Relaxed structures: Pb2SnSSe2

In Pb2SnSSe2, every Pb atom was replaced by Mg or Cd. Each began in the structure of Pb2SnSSe2, and the atoms and the lattice relaxed within its symmetry.

Mg2SnSSe2 (I4mm), relaxed in PBEsol (VASP):
{"group": "I4mm", "cell": {"a": 3.984, "c": 16.516}, "sites": [["Mg", "2a", 0, 0, 0.3325], ["Mg", "2a", 0, 0, 0.6734], ["S", "2a", 0, 0, 0.8274], ["Se", "2a", 0, 0, 0.1731], ["Se", "2a", 0, 0, 0.4983], ["Sn", "2a", 0, 0, 0.9953]]}

Cd2SnSSe2 (I4mm), unstable to distortion according to a learned potential, relaxed in PBEsol (VASP):
{"group": "I4mm", "cell": {"a": 4.037, "c": 16.818}, "sites": [["Cd", "2a", 0, 0, 0.3324], ["Cd", "2a", 0, 0, 0.6723], ["S", "2a", 0, 0, 0.8318], ["Se", "2a", 0, 0, 0.1711], ["Se", "2a", 0, 0, 0.4985], ["Sn", "2a", 0, 0, 0.994]]}

Cd2SnSSe2 (I4mm), held on the lattice of Pb2SnSSe2, relaxed in r2SCAN (VASP):
{"group": "I4mm", "cell": {"a": 4.287, "c": 18.402}, "sites": [["Cd", "2a", 0, 0, 0.3315], ["Cd", "2a", 0, 0, 0.6925], ["S", "2a", 0, 0, 0.835], ["Se", "2a", 0, 0, 0.1851], ["Se", "2a", 0, 0, 0.4782], ["Sn", "2a", 0, 0, 0.9776]]}

Cd2SnSSe2 (I4mm), held on the lattice of Pb2SnSSe2, relaxed in PBEsol (VASP):
{"group": "I4mm", "cell": {"a": 4.23, "c": 17.949}, "sites": [["Cd", "2a", 0, 0, 0.3316], ["Cd", "2a", 0, 0, 0.6868], ["S", "2a", 0, 0, 0.8344], ["Se", "2a", 0, 0, 0.1806], ["Se", "2a", 0, 0, 0.484], ["Sn", "2a", 0, 0, 0.9826]]}
